Relaxed structures: Ti2ZrMoC4

Biaxial strain was applied to Ti2ZrMoC4 in the (001) plane. Positive strain is tensile. Indices refer to the conventional cell of the ordered crystal (C2/m). The atoms and the rest of the lattice relaxed, so that the only stress is the imposed one.

Ti2ZrMoC4 (C2/m), +0.75% biaxial strain in the (001) plane, relaxed in r2SCAN (VASP):
{"group": "C2/m", "cell": {"a": 10.452, "b": 3.159, "c": 5.412, "beta": 100.22}, "sites": [["C", "4i", 0.1279, 0, 0.3852], ["C", "4i", 0.1303, 0.5, 0.8674], ["Mo", "2d", 0, 0.5, 0.5], ["Ti", "4i", 0.2482, 0.5, 0.253], ["Zr", "2a", 0, 0, 0]]}

Ti2ZrMoC4 (C2/m), +0.75% biaxial strain in the (001) plane, relaxed in PBEsol (GPAW):
{"group": "C2/m", "cell": {"a": 10.359, "b": 3.133, "c": 5.365, "beta": 100.15}, "sites": [["C", "4i", 0.1278, 0, 0.3851], ["C", "4i", 0.1304, 0.5, 0.8675], ["Mo", "2d", 0, 0.5, 0.5], ["Ti", "4i", 0.2476, 0.5, 0.2525], ["Zr", "2a", 0, 0, 0]]}

Ti2ZrMoC4 (C2/m), +1.5% biaxial strain in the (001) plane, relaxed in r2SCAN (VASP):
{"group": "C2/m", "cell": {"a": 10.53, "b": 3.183, "c": 5.393, "beta": 100.29}, "sites": [["C", "4i", 0.1279, 0, 0.3854], ["C", "4i", 0.1302, 0.5, 0.8678], ["Mo", "2d", 0, 0.5, 0.5], ["Ti", "4i", 0.248, 0.5, 0.2525], ["Zr", "2a", 0, 0, 0]]}

Ti2ZrMoC4 (C2/m), +1.5% biaxial strain in the (001) plane, relaxed in PBEsol (GPAW):
{"group": "C2/m", "cell": {"a": 10.436, "b": 3.156, "c": 5.345, "beta": 100.16}, "sites": [["C", "4i", 0.1277, 0, 0.3852], ["C", "4i", 0.1303, 0.5, 0.8679], ["Mo", "2d", 0, 0.5, 0.5], ["Ti", "4i", 0.2474, 0.5, 0.2519], ["Zr", "2a", 0, 0, 0]]}

Ti2ZrMoC4 (C2/m), +2.25% biaxial strain in the (001) plane, relaxed in r2SCAN (VASP):
{"group": "C2/m", "cell": {"a": 10.608, "b": 3.206, "c": 5.375, "beta": 100.38}, "sites": [["C", "4i", 0.1279, 0, 0.3856], ["C", "4i", 0.13, 0.5, 0.8683], ["Mo", "2d", 0, 0.5, 0.5], ["Ti", "4i", 0.2478, 0.5, 0.252], ["Zr", "2a", 0, 0, 0]]}

Ti2ZrMoC4 (C2/m), +2.25% biaxial strain in the (001) plane, relaxed in PBEsol (GPAW):
{"group": "C2/m", "cell": {"a": 10.513, "b": 3.179, "c": 5.325, "beta": 100.18}, "sites": [["C", "4i", 0.1277, 0, 0.3854], ["C", "4i", 0.1301, 0.5, 0.8684], ["Mo", "2d", 0, 0.5, 0.5], ["Ti", "4i", 0.2472, 0.5, 0.2514], ["Zr", "2a", 0, 0, 0]]}

Ti2ZrMoC4 (C2/m), +2.25% biaxial strain in the (001) plane, other dimensions held, relaxed in r2SCAN (VASP):
{"group": "C2/m", "cell": {"a": 10.608, "b": 3.206, "c": 5.437, "beta": 100.39}, "sites": [["C", "4i", 0.1278, 0, 0.3855], ["C", "4i", 0.1298, 0.5, 0.8675], ["Mo", "2d", 0, 0.5, 0.5], ["Ti", "4i", 0.2483, 0.5, 0.2528], ["Zr", "2a", 0, 0, 0]]}

Ti2ZrMoC4 (C2/m), +2.25% biaxial strain in the (001) plane, other dimensions held, relaxed in PBEsol (GPAW):
{"group": "C2/m", "cell": {"a": 10.513, "b": 3.179, "c": 5.39, "beta": 100.38}, "sites": [["C", "4i", 0.1276, 0, 0.3854], ["C", "4i", 0.1299, 0.5, 0.8678], ["Mo", "2d", 0, 0.5, 0.5], ["Ti", "4i", 0.2477, 0.5, 0.2522], ["Zr", "2a", 0, 0, 0]]}
